Relaxed structures: UO3

In UO3, one O atom in 24 (site 1 of 3) was replaced by H, P or Se. All runs used one cell of 32 atoms, in which the atoms and the lattice relaxed.

UO3 (P212121), relaxed in PBEsol:
{"group": "P2_12_12_1", "cell": {"a": 5.196, "b": 5.471, "c": 7.422}, "sites": [["O", "4a", 0.0312, 0.8604, 0.0929], ["O", "4a", 0.0689, 0.6124, 0.7474], ["O", "4a", 0.0829, 0.871, 0.4274], ["U", "4a", 0.2153, 0.1232, 0.187]]}

H substituting for O (site 1 of 3) in UO3 (P212121), 1 in 24, spin-polarized, relaxed in PBEsol:
32
Lattice="-5.1652 5.4433 0.0155 -5.2188 -5.4944 -0.0322 5.2043 0.0586 7.3789" pbc="T T T"
O -5.609 -3.414 0.498
O -5.571 1.928 0.543
H -5.085 -0.91 0.736
O -4.987 4.697 0.692
U -4.067 -4.804 1.361
U -4.031 0.734 1.461
O -2.948 -3.341 1.796
O -7.325 -0.571 1.786
O -2.908 2.263 1.804
O -2.235 -0.537 1.867
U -6.317 -2.098 2.278
U -1.112 -2.036 2.281
O -4.729 -0.727 3.007
O -0.156 1.936 3.019
O -5.289 1.958 3.015
O 0.448 -0.714 3.142
O -2.161 -2.024 4.197
O -2.148 3.446 4.243
O -2.797 0.773 4.311
O -2.818 -4.689 4.383
U -3.724 -0.672 5.035
U 1.466 -0.665 5.079
O 0.354 -2.109 5.548
O -5.576 0.588 5.535
O 0.382 3.358 5.487
O -0.395 0.571 5.552
U -1.509 -3.395 5.984
U -1.464 2.063 5.989
O -2.455 -1.941 6.665
O 2.792 -1.928 6.714
O -3.029 0.739 6.806
O 2.075 0.704 6.933

P substituting for O (site 1 of 3) in UO3 (P212121), 1 in 24, spin-polarized, relaxed in PBEsol:
32
Lattice="-5.2273 5.4727 0.0003 -5.2293 -5.4746 -0.0262 5.247 0.0191 7.5609" pbc="T T T"
O -5.426 -2.982 0.385
P -4.825 -1.471 0.355
O -5.595 1.965 0.542
O -5.111 4.81 0.764
U -4.017 -4.804 1.475
U -4.079 0.737 1.456
O -2.768 2.144 1.804
O -2.866 -3.377 1.904
O -7.442 -0.555 1.937
O -2.294 -0.588 1.962
U -1.082 -1.991 2.377
U -6.4 -2.017 2.573
O -0.145 1.94 3.021
O -5.241 2.048 3.006
O 0.469 -0.665 3.236
O -4.812 -0.598 3.173
O -2.214 -2.03 4.28
O -2.26 3.431 4.433
O -2.797 0.792 4.533
O 2.419 0.776 4.541
U -3.787 -0.648 5.172
U 1.424 -0.686 5.263
O 0.298 -2.214 5.484
O 0.272 3.382 5.556
O -5.645 0.634 5.702
O -0.383 0.598 5.661
U -1.622 -3.409 5.996
U -1.505 2.031 6.209
O -2.561 -1.955 6.732
O 2.787 -1.988 6.925
O -3.07 0.724 7.049
O 2.152 0.767 7.053

Se substituting for O (site 1 of 3) in UO3 (P212121), 1 in 24, relaxed in PBEsol:
32
Lattice="-5.1467 5.5116 0.1013 -5.2498 -5.6102 -0.0453 5.1572 0.1504 7.5383" pbc="T T T"
Se -5.255 -1.029 0.305
O -5.658 -3.745 0.409
O -5.474 2.106 0.61
O -4.946 4.737 0.901
U -4.111 -4.868 1.363
U -3.969 0.868 1.514
O -2.907 -3.445 1.766
O -2.263 -0.566 1.948
O -2.774 2.292 1.989
O -7.507 -0.607 2.194
U -1.14 -2.019 2.369
U -6.352 -2.042 2.62
O -5.257 2.053 3.092
O -0.042 2.09 3.054
O -4.76 -0.611 3.156
O 0.338 -0.639 3.284
O -2.246 -2.087 4.253
O -2.776 0.75 4.536
O -2.223 3.445 4.516
O 2.361 0.778 4.647
U -3.769 -0.671 5.172
U 1.347 -0.691 5.197
O 0.297 -2.231 5.42
O -0.353 0.85 5.587
O 0.258 3.563 5.582
O -5.583 0.627 5.682
U -1.58 -3.468 6.097
U -1.521 2.145 6.284
O -2.596 -2.012 6.725
O 2.67 -1.923 6.878
O -3.035 0.743 7.057
O 2.142 0.926 7.201
